Relaxed structures: LiMnAsO4

A uniaxial stress strained LiMnAsO4 along [001]. Positive strain is tensile. Indices refer to the conventional cell of the ordered crystal (Pnma). The atoms and the rest of the lattice relaxed, so that the only stress is the imposed one.

LiMnAsO4 (Pnma), spin-polarized, not the ground state, relaxed in PBE:
{"group": "Pnma", "cell": {"a": 10.836, "b": 6.218, "c": 4.974}, "sites": [["As", "4c", 0.0914, 0.25, 0.4299], ["Li", "4a", 0, 0, 0], ["Mn", "4c", 0.222, 0.75, 0.4879], ["O", "4c", 0.053, 0.75, 0.7132], ["O", "4c", 0.0945, 0.25, 0.7715], ["O", "8d", 0.166, 0.0348, 0.2794]]}

LiMnAsO4 (Pnma), -0.5% uniaxial strain along [001], spin-polarized, not the ground state, relaxed in PBE:
{"group": "Pnma", "cell": {"a": 10.851, "b": 6.223, "c": 4.95}, "sites": [["As", "4c", 0.0914, 0.25, 0.4297], ["Li", "4a", 0, 0, 0], ["Mn", "4c", 0.2218, 0.75, 0.4878], ["O", "4c", 0.0529, 0.75, 0.7137], ["O", "4c", 0.0945, 0.25, 0.7728], ["O", "8d", 0.1659, 0.0349, 0.279]]}

LiMnAsO4 (Pnma), +0.5% uniaxial strain along [001], spin-polarized, not the ground state, relaxed in PBE:
{"group": "Pnma", "cell": {"a": 10.814, "b": 6.216, "c": 4.999}, "sites": [["As", "4c", 0.0915, 0.25, 0.4299], ["Li", "4a", 0, 0, 0], ["Mn", "4c", 0.2223, 0.75, 0.4876], ["O", "4c", 0.0531, 0.75, 0.7128], ["O", "4c", 0.0945, 0.25, 0.7701], ["O", "8d", 0.1661, 0.0348, 0.2796]]}

LiMnAsO4 (Pnma), +1% uniaxial strain along [001], spin-polarized, not the ground state, relaxed in PBE:
{"group": "Pnma", "cell": {"a": 10.792, "b": 6.214, "c": 5.024}, "sites": [["As", "4c", 0.0915, 0.25, 0.43], ["Li", "4a", 0, 0, 0], ["Mn", "4c", 0.2225, 0.75, 0.4873], ["O", "4c", 0.0533, 0.75, 0.7124], ["O", "4c", 0.0945, 0.25, 0.7687], ["O", "8d", 0.1662, 0.0349, 0.2799]]}

LiMnAsO4 (Pnma), +1% uniaxial strain along [001], other dimensions held, spin-polarized, not the ground state, relaxed in PBE:
{"group": "Pnma", "cell": {"a": 10.836, "b": 6.218, "c": 5.024}, "sites": [["As", "4c", 0.0918, 0.25, 0.4307], ["Li", "4a", 0, 0, 0], ["Mn", "4c", 0.2223, 0.75, 0.4889], ["O", "4c", 0.0526, 0.75, 0.7115], ["O", "4c", 0.0949, 0.25, 0.7695], ["O", "8d", 0.1664, 0.035, 0.2809]]}
